Relaxed structures: PdAgO2

In PdAgO2, a fraction x of the Ag atoms was replaced by Au. Every composition used one cell of 12 atoms with 3 of these sites, and the atoms and the lattice relaxed.

PdAgO2 (started in Pmmm), relaxed in LDA (VASP):
{"group": "P2/m", "cell": {"a": 2.958, "b": 5.331, "c": 3.282, "beta": 90.01}, "sites": [["Ag", "1a", 0, 0, 0], ["O", "2k", 0, 0.2528, 0.5], ["Pd", "1h", 0.5, 0.5, 0.5]]}

PdAgO2 (started in Pmmm), relaxed in TM (VASP):
{"group": "P2/m", "cell": {"a": 2.987, "b": 5.452, "c": 3.348, "beta": 90.07}, "sites": [["Ag", "1a", 0, 0, 0], ["O", "2k", 0, 0.2524, 0.5], ["Pd", "1h", 0.5, 0.5, 0.5]]}

Pd3Ag2AuO6 (P2/m), relaxed in PBEsol (our DFT code):
{"group": "P2/m", "cell": {"a": 4.476, "b": 5.347, "c": 6.899, "beta": 102.05}, "sites": [["Ag", "2m", 0.3398, 0, 0.665], ["Au", "1a", 0, 0, 0], ["O", "2k", 0, 0.2549, 0.5], ["O", "4o", 0.3107, 0.2494, 0.1558], ["Pd", "1e", 0.5, 0.5, 0], ["Pd", "2n", 0.1441, 0.5, 0.3242]]}

Pd3Ag2AuO6 (P2/m), relaxed in LDA (VASP):
{"group": "P2/m", "cell": {"a": 4.427, "b": 5.307, "c": 6.812, "beta": 102.31}, "sites": [["Ag", "2m", 0.3387, 0, 0.6647], ["Au", "1a", 0, 0, 0], ["O", "2k", 0, 0.2538, 0.5], ["O", "4o", 0.3146, 0.2492, 0.1577], ["Pd", "1e", 0.5, 0.5, 0], ["Pd", "2n", 0.1474, 0.5, 0.3254]]}

Pd3Ag2AuO6 (P2/m), relaxed in TM (VASP):
{"group": "P2/m", "cell": {"a": 4.451, "b": 5.414, "c": 6.96, "beta": 101.44}, "sites": [["Ag", "2m", 0.3413, 0, 0.6651], ["Au", "1a", 0, 0, 0], ["O", "2k", 0, 0.2534, 0.5], ["O", "4o", 0.3092, 0.248, 0.155], ["Pd", "1e", 0.5, 0.5, 0], ["Pd", "2n", 0.1423, 0.5, 0.3238]]}

Pd3Ag2AuO6 (P2/m), relaxed in HSE06 (our DFT code):
{"group": "P2/m", "cell": {"a": 4.507, "b": 5.331, "c": 6.982, "beta": 101.46}, "sites": [["Ag", "2m", 0.346, 0, 0.6661], ["Au", "1a", 0, 0, 0], ["O", "2k", 0, 0.2559, 0.5], ["O", "4o", 0.2937, 0.2497, 0.1473], ["Pd", "1e", 0.5, 0.5, 0], ["Pd", "2n", 0.1356, 0.5, 0.3225]]}

Pd3AgAu2O6 (P2/m), relaxed in PBEsol (our DFT code):
{"group": "P2/m", "cell": {"a": 4.51, "b": 5.316, "c": 6.904, "beta": 101.9}, "sites": [["Ag", "1d", 0.5, 0, 0], ["Au", "2m", 0.1755, 0, 0.3325], ["O", "2l", 0.5, 0.2461, 0.5], ["O", "4o", 0.1432, 0.2494, 0.8228], ["Pd", "1b", 0, 0.5, 0], ["Pd", "2n", 0.3127, 0.5, 0.6584]]}

PdAuO2 (P2/m), relaxed in r2SCAN (our DFT code):
{"group": "P2/m", "cell": {"a": 3.018, "b": 5.306, "c": 3.439, "beta": 90.02}, "sites": [["Au", "1a", 0, 0, 0], ["O", "2k", 0, 0.2447, 0.5], ["Pd", "1h", 0.5, 0.5, 0.5]]}

PdAuO2 (P2/m), relaxed in PBEsol (our DFT code):
{"group": "P2/m", "cell": {"a": 2.999, "b": 5.279, "c": 3.419, "beta": 90.03}, "sites": [["Au", "1a", 0, 0, 0], ["O", "2k", 0, 0.2449, 0.5], ["Pd", "1h", 0.5, 0.5, 0.5]]}

PdAuO2 (P2/m), relaxed in TM (VASP):
{"group": "P2/m", "cell": {"a": 3.003, "b": 5.327, "c": 3.446, "beta": 90.05}, "sites": [["Au", "1a", 0, 0, 0], ["O", "2k", 0, 0.2431, 0.5], ["Pd", "1h", 0.5, 0.5, 0.5]]}

PdAuO2 (P2/m), relaxed in HSE06 (our DFT code):
{"group": "P2/m", "cell": {"a": 3.022, "b": 5.247, "c": 3.451, "beta": 90.03}, "sites": [["Au", "1a", 0, 0, 0], ["O", "2k", 0, 0.2446, 0.5], ["Pd", "1h", 0.5, 0.5, 0.5]]}

PdAuO2 (P2/m), relaxed in LDA (SIESTA):
{"group": "P2/m", "cell": {"a": 2.971, "b": 5.258, "c": 3.39, "beta": 90.02}, "sites": [["Au", "1a", 0, 0, 0], ["O", "2k", 0, 0.2467, 0.5], ["Pd", "1h", 0.5, 0.5, 0.5]]}
